Relaxed structures: BaAgAsS4

In BaAgAsS4, every Ba atom was replaced by Ca, Sr or Pb. Each began in the structure of BaAgAsS4, and the atoms and the lattice relaxed within its symmetry.

BaAgAsS4 (I-4), unstable to distortion according to a learned potential, relaxed in PBEsol (GPAW) (doubtful: it relaxed to a cell whose proportions differ from the given one's by over 8%):
{"group": "I-4", "cell": {"a": 7.143, "c": 7.918}, "sites": [["Ag", "2a", 0, 0, 0], ["As", "2d", 0, 0.5, 0.75], ["Ba", "2b", 0, 0, 0.5], ["S", "8g", 0.1571, 0.7292, 0.8702]]}

BaAgAsS4 (I-4), unstable to distortion according to a learned potential, relaxed in r2SCAN (VASP):
{"group": "I-4", "cell": {"a": 7.223, "c": 8.081}, "sites": [["Ag", "2a", 0, 0, 0], ["As", "2d", 0, 0.5, 0.75], ["Ba", "2b", 0, 0, 0.5], ["S", "8g", 0.1522, 0.7201, 0.8756]]}

CaAgAsS4 (I-4), unstable to distortion according to a learned potential, relaxed in HSE06 (VASP):
{"group": "I-4", "cell": {"a": 6.557, "c": 9.237}, "sites": [["Ag", "2a", 0, 0, 0], ["As", "2d", 0, 0.5, 0.75], ["Ca", "2b", 0, 0, 0.5], ["S", "8g", 0.189, 0.7148, 0.8671]]}

CaAgAsS4 (I-4), unstable to distortion according to a learned potential, relaxed in PBEsol (GPAW):
{"group": "I-4", "cell": {"a": 6.529, "c": 8.727}, "sites": [["Ag", "2a", 0, 0, 0], ["As", "2d", 0, 0.5, 0.75], ["Ca", "2b", 0, 0, 0.5], ["S", "8g", 0.1929, 0.7267, 0.8665]]}

CaAgAsS4 (I-4), unstable to distortion according to a learned potential, relaxed in r2SCAN (VASP):
{"group": "I-4", "cell": {"a": 6.627, "c": 8.817}, "sites": [["Ag", "2a", 0, 0, 0], ["As", "2d", 0, 0.5, 0.75], ["Ca", "2b", 0, 0, 0.5], ["S", "8g", 0.1882, 0.7174, 0.8694]]}

SrAgAsS4 (I-4), unstable to distortion according to a learned potential, relaxed in PBEsol (GPAW) (doubtful: it relaxed to a cell whose proportions differ from the given one's by over 8%):
{"group": "I-4", "cell": {"a": 6.877, "c": 8.13}, "sites": [["Ag", "2a", 0, 0, 0], ["As", "2d", 0, 0.5, 0.75], ["S", "8g", 0.1744, 0.7281, 0.8684], ["Sr", "2b", 0, 0, 0.5]]}

SrAgAsS4 (I-4), unstable to distortion according to a learned potential, relaxed in r2SCAN (VASP):
{"group": "I-4", "cell": {"a": 6.947, "c": 8.345}, "sites": [["Ag", "2a", 0, 0, 0], ["As", "2d", 0, 0.5, 0.75], ["S", "8g", 0.1699, 0.7194, 0.872], ["Sr", "2b", 0, 0, 0.5]]}

PbAgAsS4 (I-4), unstable to distortion according to a learned potential, relaxed in PBEsol (GPAW) (doubtful: two programs disagree under PBEsol):
{"group": "I-4", "cell": {"a": 6.552, "c": 9.029}, "sites": [["Ag", "2a", 0, 0, 0], ["As", "2d", 0, 0.5, 0.75], ["Pb", "2b", 0, 0, 0.5], ["S", "8g", 0.1861, 0.735, 0.859]]}

PbAgAsS4 (I-4), unstable to distortion according to a learned potential, relaxed in r2SCAN (VASP) (doubtful: two programs disagree under PBEsol):
{"group": "I-4", "cell": {"a": 6.701, "c": 9.032}, "sites": [["Ag", "2a", 0, 0, 0], ["As", "2d", 0, 0.5, 0.75], ["Pb", "2b", 0, 0, 0.5], ["S", "8g", 0.1795, 0.7235, 0.8642]]}

SrAgAsS4 (I-4), held on the lattice of BaAgAsS4, relaxed in HSE06 (VASP):
{"group": "I-4", "cell": {"a": 7.124, "c": 8.578}, "sites": [["Ag", "2a", 0, 0, 0], ["As", "2d", 0, 0.5, 0.75], ["S", "8g", 0.1631, 0.707, 0.8779], ["Sr", "2b", 0, 0, 0.5]]}

SrAgAsS4 (I-4), held on the lattice of BaAgAsS4, relaxed in PBEsol (GPAW) (doubtful: it relaxed to a cell whose proportions differ from the given one's by over 8%):
{"group": "I-4", "cell": {"a": 7.143, "c": 7.917}, "sites": [["Ag", "2a", 0, 0, 0], ["As", "2d", 0, 0.5, 0.75], ["S", "8g", 0.1631, 0.7168, 0.8824], ["Sr", "2b", 0, 0, 0.5]]}

SrAgAsS4 (I-4), held on the lattice of BaAgAsS4, relaxed in r2SCAN (VASP):
{"group": "I-4", "cell": {"a": 7.221, "c": 8.089}, "sites": [["Ag", "2a", 0, 0, 0], ["As", "2d", 0, 0.5, 0.75], ["S", "8g", 0.1602, 0.7091, 0.8835], ["Sr", "2b", 0, 0, 0.5]]}
